Relaxed structures: LaYGeI2

Biaxial strain was applied to a sheet of LaYGeI2 in its plane. Positive strain is tensile. Only the atoms relaxed in the strained cells.

A sheet of LaYGeI2, relaxed in PBE (Quantum ESPRESSO):
5
Lattice="4.3705 0 0 -2.1852 3.7849 0 0 0 20.2835" pbc="T T F"
I 0 2.523 6.48
Y 2.185 1.262 8.428
Ge 0 0 9.967
La 0 2.523 11.665
I 2.185 1.262 13.797

A sheet of LaYGeI2, -1.5% biaxial strain in its plane, relaxed in PBE (Quantum ESPRESSO):
5
Lattice="4.3065 0 0 -2.1533 3.7295 0 0 0 20.2835" pbc="T T F"
I 0 2.486 6.435
Y 2.153 1.243 8.408
Ge 0 0 9.964
La 0 2.486 11.683
I 2.153 1.243 13.846

A sheet of LaYGeI2, -0.75% biaxial strain in its plane, relaxed in PBE (Quantum ESPRESSO):
5
Lattice="4.3393 0 0 -2.1696 3.7579 0 0 0 20.2835" pbc="T T F"
I 0 2.505 6.458
Y 2.17 1.253 8.418
Ge 0 0 9.966
La 0 2.505 11.674
I 2.17 1.253 13.821

A sheet of LaYGeI2, +0.75% biaxial strain in its plane, relaxed in PBE (Quantum ESPRESSO):
5
Lattice="4.4049 0 0 -2.2024 3.8147 0 0 0 20.2835" pbc="T T F"
I 0 2.543 6.504
Y 2.202 1.272 8.439
Ge 0 0 9.969
La 0 2.543 11.655
I 2.202 1.272 13.77

A sheet of LaYGeI2, +1.5% biaxial strain in its plane, relaxed in PBE (Quantum ESPRESSO):
5
Lattice="4.4377 0 0 -2.2188 3.8431 0 0 0 20.2835" pbc="T T F"
I 0 2.562 6.527
Y 2.219 1.281 8.448
Ge 0 0 9.971
La 0 2.562 11.646
I 2.219 1.281 13.744
